Relaxed structures: RbF

One point defect at a time was put into RbF: Rb vacancy; F vacancy. The perfect cell has 32 atoms. Its lattice was held, and the atoms relaxed.

A neutral Rb vacancy in RbF (P63/mmc), 32-atom cell, spin-polarized, relaxed in PBE (VASP):
{"group": "P-6m2", "cell": {"a": 9.613, "c": 11.4}, "sites": [["F", "1e", "2/3", "1/3", 0], ["F", "1f", "2/3", "1/3", 0.5], ["F", "2g", 0, 0, 0.2333], ["F", "3j", 0.1672, 0.3344, 0], ["F", "3k", 0.1816, 0.3633, 0.5], ["F", "6n", 0.501, 0.002, 0.2489], ["Rb", "1a", 0, 0, 0], ["Rb", "2i", "2/3", "1/3", 0.2483], ["Rb", "3j", 0.0037, 0.5019, 0], ["Rb", "3k", 0.5021, 0.0043, 0.5], ["Rb", "6n", 0.1631, 0.3262, 0.2594]]}

A neutral F vacancy in RbF (P63/mmc), 32-atom cell, spin-polarized, relaxed in PBE (VASP):
{"group": "P-6m2", "cell": {"a": 9.613, "c": 11.4}, "sites": [["F", "1b", 0, 0, 0.5], ["F", "2i", "2/3", "1/3", 0.2511], ["F", "3j", 0.0007, 0.5003, 0], ["F", "3k", 0.0001, 0.5001, 0.5], ["F", "6n", 0.1665, 0.3331, 0.2501], ["Rb", "1e", "2/3", "1/3", 0], ["Rb", "1f", "2/3", "1/3", 0.5], ["Rb", "2g", 0, 0, 0.2593], ["Rb", "3j", 0.1736, 0.3471, 0], ["Rb", "3k", 0.1683, 0.3367, 0.5], ["Rb", "6n", 0.5011, 0.0021, 0.2504]]}
